Relaxed structures: TaSnS2Se2

In a sheet of TaSnS2Se2, every Ta atom was replaced by V or Nb. Each began in the structure of TaSnS2Se2, and the atoms and the in-plane lattice relaxed within its symmetry.

A sheet of TaSnS2Se2, relaxed in PBE (VASP):
6
Lattice="6.7237 0 0 0 3.5979 0 0 0 16.2103" pbc="T T F"
Se 2.053 0 6.497
S 5.694 1.799 6.721
Ta 0 0 8.105
Sn 3.362 1.799 8.105
S 1.029 1.799 9.49
Se 4.671 0 9.714

A sheet of NbSnS2Se2, unstable to distortion according to a learned potential, relaxed in PBE (VASP):
6
Lattice="6.6846 0 0 0 3.5984 0 0 0 16.2332" pbc="T T F"
Se 2.061 0 6.501
S 5.648 1.799 6.728
Nb 0 0 8.117
Sn 3.342 1.799 8.117
S 1.036 1.799 9.505
Se 4.624 0 9.732

A sheet of VSnS2Se2, held on the lattice of TaSnS2Se2, spin-polarized, relaxed in PBE (VASP):
6
Lattice="6.7235 0 0 0 3.5981 0 0 0 16.2103" pbc="T T F"
Se 2.009 0 6.541
S 5.714 1.799 6.817
V 0 0 8.105
Sn 3.362 1.799 8.105
S 1.009 1.799 9.393
Se 4.715 0 9.669
